Crystal record: In3Ga5N7Sb (Pm)

In3Ga5N7Sb was derived from In3Ga5P7Sb (Pm; itself made from GaP by substitution) by replacing P by N.

VASP relaxed the cell in r2SCAN, with PBE PAW potentials (N, Ga_d, In_d, Sb), a 520 eV cutoff, Gaussian smearing of 0.1 eV. A copy was also relaxed with PBEsol (VASP) and the machine-learned potential PET-OMat-S.

Computing times, on virtual CPUs of a shared Intel Xeon server
Method | k-points | One run
r2SCAN (VASP) | 5×9×3 | 3.9 min on 8 CPUs
PBEsol (VASP) | 5×9×3 | 3.9 min on 4 CPUs
HSE06 (VASP) | 3×5×2 | 26 min on 16 CPUs
PET-OMat-S | n/a | under 1 s on 1 CPU
One run is the wall time to compute the 16-atom cell from scratch, at fixed geometry with those k-points, plus any analysis of its bands, orbitals and charges, which differs between methods.

An atom moved by 1.8 Å as the cell relaxed, so its bonds may not be those that it was built with. The cell's proportions changed by 50% as it relaxed. Optical values are for the mean permittivity over polarisations, from direct transitions, broadened by 0.1 eV or more, and lack excitons, local fields and phonons. They have a k-mesh of their own (8×12×4), which can leave them a few per cent off. Free electrons have Gaussian fillings of 0.2 eV here, and an assumed damping of 0.1 eV. In tests on known metals, the reflectance of orange or red light was typically 5 points off, but up to 30 in coloured ones such as copper and gold. In tests on known crystals, the index and extinction at 193 nm were typically 0.1 off, and at times 0.6.

The crystal is monoclinic (Pm). Its primitive cell in POSCAR format:
In3Ga5N7Sb
1.0
5.4511 0 -0.7577
0 3.2533 0
-3.3137 0 14.5471
N Ga In Sb
7 5 3 1
Direct
0.0631 0 0.207
0.882 0 0.373
0.1819 0 0.002
0.5343 0.5 0.191
0.3799 0.5 0.3974
0.9769 0.5 0.5447
0.7303 0.5 0.0182
0.9342 0 0.0713
0.7455 0 0.2385
0.4122 0.5 0.0489
0.2695 0.5 0.255
0.0676 0.5 0.4261
0.6405 0 0.4567
0.1241 0 0.6496
0.8651 0.5 0.8963
0.6929 0 0.7243

Property | r2SCAN | PBEsol | PET-OMat-S
Formation energy (eV/atom) | −0.246 | −0.191 | −0.123
Volume per atom (Å³) | 15.61 | 15.51 | 16.29
Reflectance at 589 nm (%) | 23.9 | 26.3 | n/a
Refractive index at 589 nm | 2.67 | 2.75 | n/a
Extinction coefficient at 193 nm | 1.29 | 1.45 | n/a

It has no band gap in r2SCAN. The tight-binding model GFN1-xTB has no result, as it failed a test of convergence.

At 0 K, PET-OMat-S finds it unstable against strain.